Relaxed structures: Hf2SnGeO8

Hydrostatic pressure was applied to Hf2SnGeO8. The atoms and the lattice relaxed at each pressure.

Hf2SnGeO8 (Immm), relaxed in PBEsol (our DFT code):
{"group": "Immm", "cell": {"a": 6.248, "b": 6.668, "c": 6.714}, "sites": [["Ge", "2b", 0, 0.5, 0.5], ["Hf", "4f", 0.2495, 0, 0.5], ["O", "4g", 0, 0.3023, 0], ["O", "4h", 0, 0.2051, 0.5], ["O", "8m", 0.2316, 0.5, 0.3114], ["Sn", "2a", 0, 0, 0]]}

Hf2SnGeO8 (Immm), relaxed in PBE (CP2K):
{"group": "Immm", "cell": {"a": 6.314, "b": 6.71, "c": 6.756}, "sites": [["Ge", "2b", 0, 0.5, 0.5], ["Hf", "4f", 0.2499, 0, 0.5], ["O", "4g", 0, 0.3059, 0], ["O", "4h", 0, 0.2001, 0.5], ["O", "8m", 0.2316, 0.5, 0.3098], ["Sn", "2a", 0, 0, 0]]}

Hf2SnGeO8 (Immm), at 2.5 GPa, relaxed in PBEsol (our DFT code):
{"group": "Immm", "cell": {"a": 6.233, "b": 6.638, "c": 6.684}, "sites": [["Ge", "2b", 0, 0.5, 0.5], ["Hf", "4f", 0.2493, 0, 0.5], ["O", "4g", 0, 0.3021, 0], ["O", "4h", 0, 0.2057, 0.5], ["O", "8m", 0.2315, 0.5, 0.3113], ["Sn", "2a", 0, 0, 0]]}

Hf2SnGeO8 (Immm), at 2.5 GPa, relaxed in PBE (CP2K):
{"group": "Immm", "cell": {"a": 6.298, "b": 6.674, "c": 6.722}, "sites": [["Ge", "2b", 0, 0.5, 0.5], ["Hf", "4f", 0.2497, 0, 0.5], ["O", "4g", 0, 0.3056, 0], ["O", "4h", 0, 0.2009, 0.5], ["O", "8m", 0.2316, 0.5, 0.3097], ["Sn", "2a", 0, 0, 0]]}

Hf2SnGeO8 (Immm), at 5 GPa, relaxed in PBEsol (our DFT code):
{"group": "Immm", "cell": {"a": 6.219, "b": 6.609, "c": 6.655}, "sites": [["Ge", "2b", 0, 0.5, 0.5], ["Hf", "4f", 0.2492, 0, 0.5], ["O", "4g", 0, 0.302, 0], ["O", "4h", 0, 0.2062, 0.5], ["O", "8m", 0.2315, 0.5, 0.3112], ["Sn", "2a", 0, 0, 0]]}

Hf2SnGeO8 (Immm), at 5 GPa, relaxed in PBE (CP2K):
{"group": "Immm", "cell": {"a": 6.283, "b": 6.64, "c": 6.691}, "sites": [["Ge", "2b", 0, 0.5, 0.5], ["Hf", "4f", 0.2496, 0, 0.5], ["O", "4g", 0, 0.3054, 0], ["O", "4h", 0, 0.2016, 0.5], ["O", "8m", 0.2315, 0.5, 0.3096], ["Sn", "2a", 0, 0, 0]]}

Hf2SnGeO8 (Immm), at 7.5 GPa, relaxed in PBEsol (our DFT code):
{"group": "Immm", "cell": {"a": 6.204, "b": 6.582, "c": 6.628}, "sites": [["Ge", "2b", 0, 0.5, 0.5], ["Hf", "4f", 0.249, 0, 0.5], ["O", "4g", 0, 0.3019, 0], ["O", "4h", 0, 0.2067, 0.5], ["O", "8m", 0.2314, 0.5, 0.3111], ["Sn", "2a", 0, 0, 0]]}

Hf2SnGeO8 (Immm), at 7.5 GPa, relaxed in PBE (CP2K):
{"group": "Immm", "cell": {"a": 6.268, "b": 6.609, "c": 6.662}, "sites": [["Ge", "2b", 0, 0.5, 0.5], ["Hf", "4f", 0.2495, 0, 0.5], ["O", "4g", 0, 0.3052, 0], ["O", "4h", 0, 0.2022, 0.5], ["O", "8m", 0.2315, 0.5, 0.3095], ["Sn", "2a", 0, 0, 0]]}

Hf2SnGeO8 (Immm), at 10 GPa, relaxed in PBEsol (our DFT code):
{"group": "Immm", "cell": {"a": 6.191, "b": 6.556, "c": 6.602}, "sites": [["Ge", "2b", 0, 0.5, 0.5], ["Hf", "4f", 0.2489, 0, 0.5], ["O", "4g", 0, 0.3018, 0], ["O", "4h", 0, 0.2072, 0.5], ["O", "8m", 0.2314, 0.5, 0.311], ["Sn", "2a", 0, 0, 0]]}

Hf2SnGeO8 (Immm), at 10 GPa, relaxed in r2SCAN (our DFT code):
{"group": "Immm", "cell": {"a": 6.195, "b": 6.553, "c": 6.603}, "sites": [["Ge", "2b", 0, 0.5, 0.5], ["Hf", "4f", 0.2491, 0, 0.5], ["O", "4g", 0, 0.301, 0], ["O", "4h", 0, 0.2081, 0.5], ["O", "8m", 0.2314, 0.5, 0.3117], ["Sn", "2a", 0, 0, 0]]}

Hf2SnGeO8 (Immm), at 10 GPa, relaxed in PBE (CP2K):
{"group": "Immm", "cell": {"a": 6.253, "b": 6.58, "c": 6.634}, "sites": [["Ge", "2b", 0, 0.5, 0.5], ["Hf", "4f", 0.2494, 0, 0.5], ["O", "4g", 0, 0.305, 0], ["O", "4h", 0, 0.2027, 0.5], ["O", "8m", 0.2315, 0.5, 0.3094], ["Sn", "2a", 0, 0, 0]]}
